Relaxed structures: Nb

Films of Nb with (111) faces were cut to different thicknesses. Each has the bulk's composition, and bare surfaces. The in-plane lattice was held at the bulk's, and all atoms relaxed.

The (111) surface of Nb (Im-3m), 6.6 Å film, relaxed in PBEsol (GPAW):
7
Lattice="4.6237 0 0 -2.3119 4.0042 0 0 0 18.6584" pbc="T T F"
Nb 0 2.669 6.838
Nb 2.312 1.335 7.516
Nb 0 0 8.341
Nb 0 2.669 9.329
Nb 2.312 1.335 10.317
Nb 0 0 11.142
Nb 0 2.669 11.82

The (111) surface of Nb (Im-3m), 9.4 Å film, relaxed in PBEsol (GPAW):
10
Lattice="4.6237 0 0 -2.3119 4.0042 0 0 0 21.4875" pbc="T T F"
Nb 0 2.669 6.803
Nb 2.312 1.335 7.555
Nb 0 0 8.339
Nb 0 2.669 9.363
Nb 2.312 1.335 10.298
Nb 0 0 11.19
Nb 0 2.669 12.124
Nb 2.312 1.335 13.149
Nb 0 0 13.933
Nb 0 2.669 14.684

The (111) surface of Nb (Im-3m), 12.3 Å film, relaxed in PBEsol (GPAW):
13
Lattice="4.6237 0 0 -2.3119 4.0042 0 0 0 24.3167" pbc="T T F"
Nb 0 2.669 6.846
Nb 2.312 1.335 7.526
Nb 0 0 8.332
Nb 0 2.669 9.387
Nb 2.312 1.335 10.267
Nb 0 0 11.23
Nb 0 2.669 12.158
Nb 2.312 1.335 13.087
Nb 0 0 14.049
Nb 0 2.669 14.93
Nb 2.312 1.335 15.985
Nb 0 0 16.791
Nb 0 2.669 17.471
